Relaxed structures: VMnNi14

One point defect at a time was put into VMnNi14: Mn-on-Ni antisite (site 1 of 5); H interstitial. The perfect cell has 32 atoms. Its lattice was held, and the atoms relaxed.

VMnNi14 (P4/mmm), spin-polarized, relaxed in PBEsol:
{"group": "P4/mmm", "cell": {"a": 4.924, "c": 6.953}, "sites": [["Mn", "1c", 0.5, 0.5, 0], ["Ni", "1b", 0, 0, 0.5], ["Ni", "1d", 0.5, 0.5, 0.5], ["Ni", "2e", 0, 0.5, 0.5], ["Ni", "2f", 0, 0.5, 0], ["Ni", "8r", 0.2494, 0.2494, 0.2498], ["V", "1a", 0, 0, 0]]}

A neutral Mn-on-Ni antisite (site 1 of 5) in VMnNi14 (P4/mmm), 32-atom cell, spin-polarized, relaxed in PBEsol:
{"group": "I4/mmm", "cell": {"a": 6.964, "c": 13.906}, "sites": [["Mn", "2b", 0, 0, 0.5], ["Mn", "4d", 0, 0.5, 0.25], ["Ni", "2a", 0, 0, 0], ["Ni", "4c", 0, 0.5, 0], ["Ni", "8f", 0.25, 0.25, 0.25], ["Ni", "8h", 0.2483, 0.2483, 0], ["Ni", "16n", 0, 0.249, 0.1252], ["Ni", "16n", 0, 0.2503, 0.375], ["V", "4e", 0, 0, 0.2506]]}

A neutral H interstitial in VMnNi14 (P4/mmm), 32-atom cell, spin-polarized, relaxed in PBEsol:
{"group": "Imm2", "cell": {"a": 6.964, "b": 13.906, "c": 6.964}, "sites": [["H", "2a", 0, 0, 0.2496], ["Mn", "4d", 0, 0.2501, 0.5005], ["Ni", "2a", 0, 0, 0.5049], ["Ni", "2a", 0, 0, 0.9952], ["Ni", "2b", 0, 0.5, 0.0012], ["Ni", "2b", 0, 0.5, 0.4989], ["Ni", "4c", 0.2453, 0.5, 0.7501], ["Ni", "4c", 0.2492, 0.5, 0.2499], ["Ni", "4d", 0, 0.1258, 0.7503], ["Ni", "4d", 0, 0.1277, 0.2497], ["Ni", "4d", 0, 0.3746, 0.2497], ["Ni", "4d", 0, 0.3747, 0.7504], ["Ni", "8e", 0.248, 0.3743, 0.0009], ["Ni", "8e", 0.2495, 0.3743, 0.499], ["Ni", "8e", 0.2496, 0.2501, 0.7501], ["V", "4d", 0, 0.25, 0.9995]]}
